Relaxed structures: Pd3Sn

In Pd3Sn, one Pd atom in 24 was replaced by Fe or Bi. All runs used one cell of 32 atoms, in which the atoms and the lattice relaxed.

Fe substituting for Pd in Pd3Sn (Pm-3m), 1 in 24, spin-polarized, relaxed in r2SCAN (our DFT code):
{"group": "P4/mmm", "cell": {"a": 8.022, "c": 7.947}, "sites": [["Fe", "1a", 0, 0, 0], ["Pd", "1b", 0, 0, 0.5], ["Pd", "1c", 0.5, 0.5, 0], ["Pd", "1d", 0.5, 0.5, 0.5], ["Pd", "2e", 0, 0.5, 0.5], ["Pd", "2f", 0, 0.5, 0], ["Pd", "8s", 0, 0.2469, 0.2428], ["Pd", "8t", 0.2493, 0.5, 0.2519], ["Sn", "4j", 0.2546, 0.2546, 0], ["Sn", "4k", 0.2486, 0.2486, 0.5]]}

Fe substituting for Pd in Pd3Sn (Pm-3m), 1 in 24, spin-polarized, relaxed in PBEsol (our DFT code):
{"group": "P4/mmm", "cell": {"a": 7.959, "c": 7.899}, "sites": [["Fe", "1a", 0, 0, 0], ["Pd", "1b", 0, 0, 0.5], ["Pd", "1c", 0.5, 0.5, 0], ["Pd", "1d", 0.5, 0.5, 0.5], ["Pd", "2e", 0, 0.5, 0.5], ["Pd", "2f", 0, 0.5, 0], ["Pd", "8s", 0, 0.2469, 0.2435], ["Pd", "8t", 0.2492, 0.5, 0.2515], ["Sn", "4j", 0.2534, 0.2534, 0], ["Sn", "4k", 0.2487, 0.2487, 0.5]]}

Fe substituting for Pd in Pd3Sn (Pm-3m), 1 in 24, spin-polarized, relaxed in vdW-DF2 (VASP):
{"group": "P4/mmm", "cell": {"a": 8.394, "c": 8.292}, "sites": [["Fe", "1a", 0, 0, 0], ["Pd", "1b", 0, 0, 0.5], ["Pd", "1c", 0.5, 0.5, 0], ["Pd", "1d", 0.5, 0.5, 0.5], ["Pd", "2e", 0, 0.5, 0.5], ["Pd", "2f", 0, 0.5, 0], ["Pd", "8s", 0, 0.2457, 0.2416], ["Pd", "8t", 0.2489, 0.5, 0.2518], ["Sn", "4j", 0.2537, 0.2537, 0], ["Sn", "4k", 0.2485, 0.2485, 0.5]]}

Bi substituting for Pd in Pd3Sn (Pm-3m), 1 in 24, relaxed in r2SCAN (our DFT code):
{"group": "P4/mmm", "cell": {"a": 8.151, "c": 7.934}, "sites": [["Bi", "1a", 0, 0, 0], ["Pd", "1b", 0, 0, 0.5], ["Pd", "1c", 0.5, 0.5, 0], ["Pd", "1d", 0.5, 0.5, 0.5], ["Pd", "2e", 0, 0.5, 0.5], ["Pd", "2f", 0, 0.5, 0], ["Pd", "8s", 0, 0.2529, 0.2487], ["Pd", "8t", 0.2496, 0.5, 0.2566], ["Sn", "4j", 0.2688, 0.2688, 0], ["Sn", "4k", 0.2471, 0.2471, 0.5]]}

Bi substituting for Pd in Pd3Sn (Pm-3m), 1 in 24, relaxed in PBEsol (our DFT code):
{"group": "P4/mmm", "cell": {"a": 8.077, "c": 7.906}, "sites": [["Bi", "1a", 0, 0, 0], ["Pd", "1b", 0, 0, 0.5], ["Pd", "1c", 0.5, 0.5, 0], ["Pd", "1d", 0.5, 0.5, 0.5], ["Pd", "2e", 0, 0.5, 0.5], ["Pd", "2f", 0, 0.5, 0], ["Pd", "8s", 0, 0.253, 0.2489], ["Pd", "8t", 0.2496, 0.5, 0.2564], ["Sn", "4j", 0.268, 0.268, 0], ["Sn", "4k", 0.2476, 0.2476, 0.5]]}

Bi substituting for Pd in Pd3Sn (Pm-3m), 1 in 24, relaxed in vdW-DF2 (VASP):
{"group": "P4/mmm", "cell": {"a": 8.548, "c": 8.28}, "sites": [["Bi", "1a", 0, 0, 0], ["Pd", "1b", 0, 0, 0.5], ["Pd", "1c", 0.5, 0.5, 0], ["Pd", "1d", 0.5, 0.5, 0.5], ["Pd", "2e", 0, 0.5, 0.5], ["Pd", "2f", 0, 0.5, 0], ["Pd", "8s", 0, 0.2539, 0.252], ["Pd", "8t", 0.2495, 0.5, 0.2568], ["Sn", "4j", 0.2696, 0.2696, 0], ["Sn", "4k", 0.2472, 0.2472, 0.5]]}
